Tetragonal Ca5Ni2Cd from first principles

The starting structure is that of Ca5Cu2Cd (I4/mcm), with Cu replaced by Ni.

VASP relaxed the atoms and the lattice in PBE, with PBE PAW potentials (Ca_pv, Ni_pv, Cd), a 520 eV cutoff, Gaussian smearing of 0.1 eV and 5×5×5 k-points along the computed cell's own vectors. The spins are collinear and spin–orbit coupling is left out, so no moment has an orbital part. An atom's moment is the part within a sphere round it, so the atoms' moments needn't add up to the cell's.

Computing times, on virtual CPUs of a shared Intel Xeon server
Method | k-points | Work | Runs | Total CPU time
PBE (VASP) | 5×5×5 | 1 cell of 16 atoms, relaxed | 5 | 7.1 h
A total includes any relaxation, mostly from another method's geometry, and further runs for band edges, spin states, other properties or references, whose cells and meshes can differ.

The PBE formation energy is against the pure elements, each relaxed by the same method, and has no fitted corrections. In a test on known compounds, such values lay typically 0.05 eV per atom from measured enthalpies, and over 0.18 in one case of ten. It doesn't show whether the crystal is stable against other compounds.

Net spin moment of the 16-atom cell: PBE gives 0.00 μB
Formation energy: PBE gives −0.195 eV/atom
Volume: PBE gives 27.49 Å³ per atom

In PBE the state given has no atom with a moment of 0.1 μB or more, and no gap or one of under 0.1 eV. Its spins started with sizes of 1.5 μB on Ni. The crystal was first relaxed from a start with parallel spins, and two other patterns of signs were then tried at that geometry. Both ended with much the same moments as the first. An order that wasn't tried may lie lower. The relaxation kept the symmetry of the atoms and their starting spins. Any distortions of under 0.02 Å were then averaged out.

The crystal is tetragonal (I4/mcm). Its 16-atom cell in POSCAR format:
Ca5Ni2Cd
1.0
-3.85 3.85 7.4178
3.85 -3.85 7.4178
3.85 3.85 -7.4178
Ca Ni Cd
10 4 2
Direct
0.0377 0.5377 0.8406
0.697 0.197 0.1594
0.5377 0.697 0.5
0.197 0.0377 0.5
0.9623 0.4623 0.1594
0.303 0.803 0.8406
0.4623 0.303 0.5
0.803 0.9623 0.5
0 0 0
0.5 0.5 0
0.11 0.39 0.5
0.89 0.61 0.5
0.61 0.11 0.72
0.39 0.89 0.28
0.75 0.75 0
0.25 0.25 0

Spin moments in μB, in the same order of atoms:
PBE: 0.00 0.00 0.00 0.00 0.00 0.00 0.00 0.00 0.00 0.00 0.00 0.00 0.00 0.00 0.00 0.00